Relaxed structures: AgGaNBr

In AgGaNBr, one Ga atom in 7 was replaced by Si, Ge or Cd. All runs used one cell of 28 atoms, in which the atoms and the lattice relaxed.

Si substituting for Ga in AgGaNBr (R3m), 1 in 7, relaxed in PBEsol:
{"group": "R3", "cell": {"a": 8.717, "c": 21.515}, "sites": [["Ag", "3a", 0, 0, 0.825], ["Ag", "9b", 0.0353, 0.2322, 0.4934], ["Ag", "9b", 0.1469, 0.7179, 0.8266], ["Br", "3a", 0, 0, 0.2688], ["Br", "9b", 0.0483, 0.2395, 0.9181], ["Br", "9b", 0.1405, 0.7141, 0.2535], ["Ga", "9b", 0.0535, 0.2413, 0.0395], ["Ga", "9b", 0.142, 0.7163, 0.3726], ["N", "3a", 0, 0, 0.7237], ["N", "9b", 0.043, 0.2184, 0.3914], ["N", "9b", 0.1461, 0.7194, 0.7242], ["Si", "3a", 0, 0, 0.3745]]}

Ge substituting for Ga in AgGaNBr (R3m), 1 in 7, relaxed in PBEsol:
{"group": "R3", "cell": {"a": 8.803, "c": 21.394}, "sites": [["Ag", "3a", 0, 0, 0.3969], ["Ag", "9b", 0.0552, 0.2603, 0.065], ["Ag", "9b", 0.1336, 0.7228, 0.3986], ["Br", "3a", 0, 0, 0.8288], ["Br", "9b", 0.0485, 0.2368, 0.4936], ["Br", "9b", 0.1455, 0.7168, 0.8225], ["Ga", "9b", 0.0498, 0.2378, 0.6133], ["Ga", "9b", 0.1414, 0.7124, 0.943], ["Ge", "3a", 0, 0, 0.9433], ["N", "3a", 0, 0, 0.294], ["N", "9b", 0.0473, 0.2318, 0.9629], ["N", "9b", 0.144, 0.7166, 0.2967]]}
